Relaxed structures: CuGaAsCl

In CuGaAsCl, every Cl atom was replaced by F or Br. Each began in the structure of CuGaAsCl, and the atoms and the lattice relaxed within its symmetry.

CuGaAsCl (I212121), relaxed in PBE (GPAW):
{"group": "I2_12_12_1", "cell": {"a": 5.816, "b": 5.997, "c": 10.73}, "sites": [["As", "4a", 0.221, 0, 0.25], ["Cl", "4b", 0.25, 0.4743, 0], ["Cu", "4c", 0, 0.25, 0.3667], ["Ga", "4c", 0, 0.25, 0.8432]]}

CuGaAsBr (I212121), held on the lattice of CuGaAsCl, relaxed in PBE (GPAW):
{"group": "I2_12_12_1", "cell": {"a": 5.816, "b": 5.996, "c": 10.73}, "sites": [["As", "4a", 0.218, 0, 0.25], ["Br", "4b", 0.25, 0.4868, 0], ["Cu", "4c", 0, 0.25, 0.3683], ["Ga", "4c", 0, 0.25, 0.8362]]}
